Relaxed structures: NpAlGa

Biaxial strain was applied to NpAlGa in the (0001) plane. Positive strain is tensile. The atoms and the rest of the lattice relaxed, so that the only stress is the imposed one.

NpAlGa (P6/mmm), spin-polarized, relaxed in PBEsol:
{"group": "P6/mmm", "cell": {"a": 4.739, "c": 11.095}, "sites": [["Al", "4h", "1/3", "2/3", 0.127], ["Ga", "4h", "1/3", "2/3", 0.3766], ["Np", "1a", 0, 0, 0], ["Np", "1b", 0, 0, 0.5], ["Np", "2e", 0, 0, 0.2604]]}

NpAlGa (P6/mmm), +1.2% biaxial strain in the (0001) plane, spin-polarized, relaxed in PBEsol:
{"group": "P6/mmm", "cell": {"a": 4.796, "c": 10.99}, "sites": [["Al", "4h", "1/3", "2/3", 0.1267], ["Ga", "4h", "1/3", "2/3", 0.3762], ["Np", "1a", 0, 0, 0], ["Np", "1b", 0, 0, 0.5], ["Np", "2e", 0, 0, 0.2581]]}

NpAlGa (P6/mmm), +2.4% biaxial strain in the (0001) plane, spin-polarized, relaxed in PBEsol:
{"group": "P6/mmm", "cell": {"a": 4.852, "c": 10.911}, "sites": [["Al", "4h", "1/3", "2/3", 0.1266], ["Ga", "4h", "1/3", "2/3", 0.376], ["Np", "1a", 0, 0, 0], ["Np", "1b", 0, 0, 0.5], ["Np", "2e", 0, 0, 0.2569]]}

NpAlGa (P6/mmm), +3.6% biaxial strain in the (0001) plane, spin-polarized, relaxed in PBEsol:
{"group": "P6/mmm", "cell": {"a": 4.909, "c": 10.845}, "sites": [["Al", "4h", "1/3", "2/3", 0.1267], ["Ga", "4h", "1/3", "2/3", 0.376], ["Np", "1a", 0, 0, 0], ["Np", "1b", 0, 0, 0.5], ["Np", "2e", 0, 0, 0.256]]}

NpAlGa (P6/mmm), +3.6% biaxial strain in the (0001) plane, other dimensions held, spin-polarized, relaxed in PBEsol:
{"group": "P6/mmm", "cell": {"a": 4.909, "c": 11.095}, "sites": [["Al", "4h", "1/3", "2/3", 0.1268], ["Ga", "4h", "1/3", "2/3", 0.3762], ["Np", "1a", 0, 0, 0], ["Np", "1b", 0, 0, 0.5], ["Np", "2e", 0, 0, 0.2578]]}
